Cubic Mo6CoIr from first principles

Mo6CoIr was built from Mo6RuIr (Pm-3) by replacing Ru by Co.

We optimised the atoms and lattice with plane-wave PBE in Quantum ESPRESSO, keeping the symmetry. For comparison we relaxed it with the machine-learned potential PET-OMat-S.

Computing times, on virtual CPUs of a shared server
Method | k-points | One run
PBE (Quantum ESPRESSO) | 8×8×8 | 4.4 min on 8 CPUs
PET-OMat-S | n/a | under 1 s on 1 CPU
One run is the wall time to compute the 8-atom cell from scratch, at fixed geometry with those k-points, plus any analysis of its bands, orbitals and charges, which differs between methods.

The density of states is a broadened average over interpolated bands, and can be 20% or more from the value at the Fermi level itself. The spins were started parallel, and another order may lie lower.

Property | Method and value
Formation energy (eV/atom) | PBE gives −0.008, PET-OMat-S gives −0.025
Spin moment per atom (μB) | PBE gives 0.26
Volume per atom (Å³) | PBE gives 15.07, PET-OMat-S gives 15.01
Bulk modulus (GPa) | PET-OMat-S gives 257
Density of states at E_F (states/eV per atom) | PBE gives 1.19

It has no band gap in PBE, and the states at the Fermi level are mainly Mo d and Co d.

At 0 K, PET-OMat-S finds no imaginary vibration in a supercell of 64 atoms.

data_Mo6CoIr
_symmetry_space_group_name_H-M 'Pm-3'
_symmetry_Int_Tables_number 200
_cell_length_a 4.94
_cell_length_b 4.94
_cell_length_c 4.94
_cell_angle_alpha 90
_cell_angle_beta 90
_cell_angle_gamma 90
loop_
_atom_site_label
_atom_site_fract_x
_atom_site_fract_y
_atom_site_fract_z
Mo1 0 0.5 0.2459
Co1 0 0 0
Ir1 0.5 0.5 0.5